Relaxed structures: Zr5CN4

One point defect at a time was put into Zr5CN4: N vacancy (site 2 of 2); Zr vacancy (next to 6 N). The perfect cell has 30 atoms. Its lattice was held, and the atoms relaxed.

A neutral N vacancy (site 2 of 2) in Zr5CN4 (C2/m), 30-atom cell, relaxed in r2SCAN (VASP):
29
Lattice="-5.4067 -4.8982 0.0001 -5.4067 4.8982 0.0001 3.9323 0 -6.956" pbc="T T T"
C -6.877 0 -6.954
C -1.481 -1.628 -6.949
C -1.481 1.628 -6.949
Zr -2.95 -3.258 -6.283
Zr -2.986 0 -6.34
Zr -2.95 3.258 -6.283
N -4.434 -1.629 -5.527
N 0.978 0 -5.524
N -4.434 1.629 -5.527
Zr -0.466 -1.689 -4.908
Zr -5.929 0 -4.891
Zr -0.466 1.689 -4.908
N -1.977 -3.261 -4.163
N -1.977 3.261 -4.163
Zr -8.84 0 -3.476
Zr -3.48 -1.678 -3.442
Zr -3.48 1.678 -3.442
N -4.908 -3.281 -2.799
N -4.905 0 -2.797
N -4.908 3.281 -2.799
Zr -6.345 -1.631 -2.074
Zr -6.345 1.631 -2.074
Zr -0.936 0 -2.027
N -2.442 -1.628 -1.425
N -7.858 0 -1.424
N -2.442 1.628 -1.425
Zr -3.943 -3.24 -0.682
Zr -3.948 0 -0.667
Zr -3.943 3.24 -0.682

A neutral N vacancy (site 2 of 2) in Zr5CN4 (C2/m), 30-atom cell, relaxed in PBEsol (VASP):
29
Lattice="-5.3654 -4.8627 0 -5.3654 4.8627 0 3.9021 0 -6.9021" pbc="T T T"
C -1.47 -1.614 -6.894
C -1.47 1.614 -6.894
Zr -2.97 0 -6.293
Zr -2.931 -3.234 -6.227
Zr -2.931 3.234 -6.227
N -4.398 -1.618 -5.487
N 0.964 0 -5.487
N -4.398 1.618 -5.487
Zr -0.456 -1.679 -4.867
Zr -0.456 1.679 -4.867
Zr -5.878 0 -4.846
N -1.962 -3.231 -4.136
N -1.962 3.231 -4.136
Zr -3.458 -1.672 -3.415
Zr -8.775 0 -3.447
Zr -3.458 1.672 -3.415
N -4.874 -3.255 -2.775
N -4.862 0 -2.773
N -4.874 3.255 -2.775
Zr -6.304 -1.622 -2.066
Zr -6.304 1.622 -2.066
Zr -0.928 0 -2.01
N -2.423 -1.613 -1.412
N -7.795 0 -1.404
N -2.423 1.613 -1.412
Zr -3.906 -3.218 -0.681
Zr -3.912 0 -0.669
Zr -3.906 3.218 -0.681
C -10.728 0 -0.001

A neutral Zr vacancy (next to 6 N) in Zr5CN4 (C2/m), 30-atom cell, relaxed in r2SCAN (VASP):
{"group": "C2/m", "cell": {"a": 10.813, "b": 9.796, "c": 7.991, "beta": 119.48}, "sites": [["C", "2a", 0, 0, 0], ["C", "4g", 0, 0.3339, 0], ["N", "4i", 0.1018, 0.5, 0.4026], ["N", "4i", 0.2096, 0, 0.8157], ["N", "8j", 0.1042, 0.1757, 0.3961], ["N", "8j", 0.1994, 0.3328, 0.7952], ["Zr", "4h", 0, 0.3253, 0.5], ["Zr", "4i", 0.0948, 0.5, 0.894], ["Zr", "4i", 0.1948, 0, 0.3037], ["Zr", "8j", 0.0968, 0.1642, 0.8962], ["Zr", "8j", 0.2073, 0.3384, 0.301]]}

A neutral Zr vacancy (next to 6 N) in Zr5CN4 (C2/m), 30-atom cell, relaxed in PBEsol (VASP):
{"group": "C2/m", "cell": {"a": 10.731, "b": 9.725, "c": 7.929, "beta": 119.48}, "sites": [["C", "2a", 0, 0, 0], ["C", "4g", 0, 0.3338, 0], ["N", "4i", 0.1018, 0.5, 0.4023], ["N", "4i", 0.2085, 0, 0.8143], ["N", "8j", 0.1037, 0.1749, 0.3961], ["N", "8j", 0.1998, 0.333, 0.7962], ["Zr", "4h", 0, 0.3262, 0.5], ["Zr", "4i", 0.0954, 0.5, 0.8937], ["Zr", "4i", 0.1954, 0, 0.3038], ["Zr", "8j", 0.0973, 0.1645, 0.8959], ["Zr", "8j", 0.2071, 0.3382, 0.3014]]}
